Orthorhombic Co5B2 from first principles

Co5B2 was modelled from Fe5B2 (Cmmm) by replacing Fe by Co.

Method
VASP relaxed the cell in PBEsol, with PBE PAW potentials (B, Co), a 520 eV cutoff, Gaussian smearing of 0.1 eV. A copy was also relaxed with r2SCAN (our DFT code).

Computing times, on virtual CPUs of a shared AMD EPYC server
Method | k-points | One run
PBEsol (VASP) | 12×12×12 | not given
r2SCAN (our DFT code) | 12×12×12 | 80 s on 2 CPUs
mBEEF (VASP) | 12×12×12 | not given
PBEsol+DMFT (w2dynamics) | 14×12×12 | not given
One run is the wall time to compute the 7-atom cell from scratch, at fixed geometry with those k-points, plus any analysis of its bands, orbitals and charges, which differs between methods. DMFT's k-points and times are for primitive cells, which can have fewer atoms, and one run covers its bands and all the iterations of its loop.

The cell's proportions changed by 23% as it relaxed. A machine-learned potential finds that this structure, once disturbed, distorts and gains at least 6 meV per atom. The anisotropy is the energy with the spins across an axis, as a mean over such directions, less that with them along it. Here that axis is the orthorhombic axis of 15.00 Å. It is the spin-orbit part alone, with no dipolar or shape energy, for a perfectly ordered crystal at 0 K, from the magnetic force theorem on a finer k-mesh than the one listed (in the first method, 25×20×20). In tests on 17 metals, PBEsol gave the measured sign for 16, but came within a factor of two for only 10. Bulk Co5B2 was computed with parallel spins. At its relaxed geometry under PBEsol, the lower of two antiparallel starts ends within 15 meV per magnetic atom, so the true order is left open.

Properties
Method | Formation energy (eV/atom) | Spin moment per atom (μB) | Volume per atom (Å³) | Magnetocrystalline anisotropy (positive for an easy axis), in meV/atom
PBEsol | −0.143 | 0.67 | 8.78 | 0.091
r2SCAN | n/a | 1.10 | n/a | n/a

It has no band gap in PBEsol, and the states at the Fermi level are mainly Co d. Dynamical mean-field theory (PBEsol+DMFT in w2dynamics; U = 7.3 eV and J = 0.88 eV on Co d) describes the paramagnet at 600 K. Such results depend on U and J. The paramagnet is a Fermi liquid. It has a mass enhancement of 1.9 and unscreened d moments of up to 0.7 μB.

Stability
At 0 K, PBEsol in our DFT code finds no imaginary vibration at the zone centre.

Structure
data_Co5B2
_symmetry_space_group_name_H-M 'Cmmm'
_symmetry_Int_Tables_number 65
_cell_length_a 3.221
_cell_length_b 15.002
_cell_length_c 2.544
_cell_angle_alpha 90
_cell_angle_beta 90
_cell_angle_gamma 90
loop_
_atom_site_label
_atom_site_fract_x
_atom_site_fract_y
_atom_site_fract_z
B1 0 0.2855 0.5
Co1 0 0 0
Co2 0 0.1785 0
Co3 0 0.4186 0.5